Computed properties of ZrAl3C (Pm-3m)

This crystal was built from ZrRu3C (Pm-3m) by replacing Ru by Al.

Method
Structure relaxed by PBE in the program VASP. Relaxed separately: PBEsol+SOC (our DFT code) and the machine-learned potential PET-OMat-S.

Computing times, on virtual CPUs of a shared Intel Xeon (Granite Rapids) server
Method | k-points | One run
PBE (VASP) | 9×9×9 | not given
PBEsol+SOC (our DFT code) | 9×9×9 | 27 s on 1 CPU
PET-OMat-S | n/a | under 1 s on 1 CPU
One run is the wall time to compute the 5-atom cell from scratch, at fixed geometry with those k-points, plus any analysis of its bands, orbitals and charges, which differs between methods.

A machine-learned potential finds that this structure, once disturbed, distorts and gains at least 520 meV per atom. The density of states is a broadened average over interpolated bands, and can be 20% or more from the value at the Fermi level itself. The formation energy's elemental references include diamond-cubic C.

Structure
The crystal is cubic (Pm-3m). Its primitive cell in extended XYZ format, in Å:
5
Lattice="4.235 0 0 0 4.235 0 0 0 4.235" pbc="T T T"
C 2.118 2.118 2.118
Zr 0 0 0
Al 0 2.118 2.118
Al 2.118 0 2.118
Al 2.118 2.118 0

Properties
Property | Method and value
Formation energy (eV/atom) | PBE gives 0.305, PBEsol+SOC gives 0.310, PET-OMat-S gives 0.302
Volume per atom (Å³) | PBE gives 15.19, PBEsol+SOC gives 14.81, PET-OMat-S gives 15.14
Density of states at E_F (states/eV per atom) | PBE gives 0.98, PBEsol+SOC gives 0.96
Highest phonon at Γ (cm⁻¹) | PBE gives 475, PET-OMat-S gives 454

It has no band gap in PBE, and the states at the Fermi level are mainly Zr d and C p.

Stability
At 0 K, PBE finds it unstable against strain. In PBE it is unstable against its elements.